Trigonal SrGa2As2 from first principles

This crystal was derived from SrAl2As2 (R-3m) by replacing Al by Ga.

How was it computed?
We optimised the atoms and lattice with plane-wave r2SCAN in VASP, keeping the symmetry. We then ran RPA@r2SCAN (VASP) on the result. For comparison we relaxed it with PBEsol (VASP) and the machine-learned potential SevenNet-l3i5.

Computing times, on virtual CPUs of a shared AMD EPYC server
Method | k-points | One run
r2SCAN (VASP) | 11×11×11 | not given
r2SCAN (GPAW) | 11×11×11 | 11 min on 8 CPUs
PBEsol (VASP) | 11×11×11 | not given
r2SCAN+rVV10 (VASP) | 11×11×11 | not given
HSE06 (VASP) | 10×10×10 | not given
RPA@r2SCAN (VASP) | n/a | not given
SevenNet-l3i5 | n/a | under 1 s on 1 CPU
One run is the wall time to compute the 5-atom cell from scratch, at fixed geometry with those k-points, plus any analysis of its bands, orbitals and charges, which differs between methods. HSE06 (VASP) takes its exact exchange from every second k-point along each axis. The RPA's time for a cell covers about twenty starts of its program, on the primitive cell and several k-meshes, which count as one run.

The RPA's numerical error is about 5 meV per atom in a crystal with a clear gap and 15 in one without, or at times three times that, so it doesn't resolve smaller differences.

Where are the atoms?
The crystal is trigonal (R-3m). Its primitive cell in POSCAR format:
SrGa2As2
1.0
-2.0304 3.5167 0
2.0304 3.5167 0
-2.0304 -1.1722 -8.5617
Ga As Sr
2 2 1
Direct
0.4526 0.0948 0.6421
0.5474 0.9052 0.3579
0.2523 0.4954 0.2431
0.7477 0.5046 0.7569
0 0 0

What does the calculation predict?
Method | Formation energy (eV/atom) | Volume per atom (Å³) | Bulk modulus (GPa)
r2SCAN | −0.781 | 24.45 | n/a
PBEsol | −0.631 | 24.05 | n/a
RPA@r2SCAN | −0.747 | n/a | n/a
SevenNet-l3i5 | −0.635 | 25.35 | 45

It has no band gap in r2SCAN.

What is known of its stability?
At 0 K, SevenNet-l3i5 finds no imaginary vibration in a supercell of 80 atoms.